Relaxed structures: Hf3TiN4

In Hf3TiN4, every Ti atom was replaced by Si, V or Zr. Each began in the structure of Hf3TiN4, and the atoms and the lattice relaxed within its symmetry.

Hf3ZrN4 (Pm-3m), held on the lattice of Hf3TiN4, relaxed in PBEsol:
{"group": "Pm-3m", "cell": {"a": 4.444}, "sites": [["Hf", "3d", 0, 0, 0.5], ["N", "1a", 0, 0, 0], ["N", "3c", 0, 0.5, 0.5], ["Zr", "1b", 0.5, 0.5, 0.5]]}
